Trigonal Hf2Ti2C from first principles

This crystal was built from Hf2Zr2N (P-3m1) by replacing N by O, then replacing Zr by Ti, then replacing O by C.

How was it computed?
Structure relaxed by r2SCAN in our DFT code. Relaxed separately: the hybrid HSE06 (our DFT code) and PBEsol (our DFT code).

Computing times, on virtual CPUs of a shared AMD EPYC server
Method | k-points | One run
r2SCAN (our DFT code) | 13×13×4 | 44 s on 1 CPU
r2SCAN (VASP) | 13×13×4 | not given
PBEsol (our DFT code) | 13×13×4 | 28 s on 1 CPU
MGGAC (VASP) | 13×13×4 | not given
LAK (VASP) | 13×13×4 | not given
HSE06 (our DFT code) | 11×11×3 | 24 s on 4 CPUs
HSEsol (our DFT code) | 11×11×3 | 24 s on 4 CPUs
PBEsol+DMFT (w2dynamics) | 16×16×4 | not given
One run is the wall time to compute the 5-atom cell from scratch, at fixed geometry with those k-points, plus any analysis of its bands, orbitals and charges, which differs between methods. DMFT's k-points and times are for primitive cells, which can have fewer atoms, and one run covers its bands and all the iterations of its loop.

The formation energy's elemental references include diamond-cubic C. HSE06 tends to make a metal's bands too wide and its moments too large, so a GGA is often nearer to measurement. The density of states is a broadened average over interpolated bands, and can be 20% or more from the value at the Fermi level itself.

Where are the atoms?
data_Hf2Ti2C
_symmetry_space_group_name_H-M 'P-3m1'
_symmetry_Int_Tables_number 164
_cell_length_a 3.169
_cell_length_b 3.169
_cell_length_c 9.809
_cell_angle_alpha 90
_cell_angle_beta 90
_cell_angle_gamma 120
loop_
_atom_site_label
_atom_site_fract_x
_atom_site_fract_y
_atom_site_fract_z
C1 0 0 0
Ti1 0.6667 0.3333 0.3898
Hf1 0.3333 0.6667 0.1335

What is known of its stability?
At 0 K, r2SCAN finds no imaginary vibration at the zone centre, though the machine-learned potential MACE-MPA-0 finds it unstable, with imaginary vibration in a supercell of 80 atoms (down to 52i cm⁻¹).

What does the calculation predict?
Formation energy (eV/atom): r2SCAN gives −0.381, HSE06 gives −0.348, PBEsol gives −0.331
Volume per atom (Å³): r2SCAN gives 17.06, HSE06 gives 17.07, PBEsol gives 16.58
Bulk modulus (GPa): HSE06 gives 132, PBEsol gives 128
Density of states at E_F (states/eV per atom): r2SCAN gives 0.65, HSE06 gives 0.42, PBEsol gives 0.71

It has no band gap in r2SCAN, and the states at the Fermi level are mainly Ti d and Hf d. It has none in HSE06 or HSEsol either. Dynamical mean-field theory (PBEsol+DMFT in w2dynamics; U = 4.6 eV and J = 0.57 eV on Ti d) describes the paramagnet at 600 K. Such results depend on U and J. The paramagnet is a Fermi liquid. It has a mass enhancement of 1.2 and no large unscreened d moment.